Relaxed structures: RuSe2

Hydrostatic pressure was applied to RuSe2. The atoms and the lattice relaxed at each pressure.

RuSe2 (Pa-3), at 1.5 GPa, relaxed in PBEsol (VASP):
{"group": "Pa-3", "cell": {"a": 5.901}, "sites": [["Ru", "4a", 0, 0, 0], ["Se", "8c", 0.1213, 0.6213, 0.8787]]}

RuSe2 (Pa-3), at 3 GPa, relaxed in PBEsol (VASP):
{"group": "Pa-3", "cell": {"a": 5.884}, "sites": [["Ru", "4a", 0, 0, 0], ["Se", "8c", 0.1213, 0.6213, 0.8787]]}

RuSe2 (Pa-3), at 4.5 GPa, relaxed in PBEsol (VASP):
{"group": "Pa-3", "cell": {"a": 5.868}, "sites": [["Ru", "4a", 0, 0, 0], ["Se", "8c", 0.1213, 0.6213, 0.8787]]}

RuSe2 (Pa-3), at 6 GPa, relaxed in PBEsol (VASP):
{"group": "Pa-3", "cell": {"a": 5.852}, "sites": [["Ru", "4a", 0, 0, 0], ["Se", "8c", 0.1213, 0.6213, 0.8787]]}
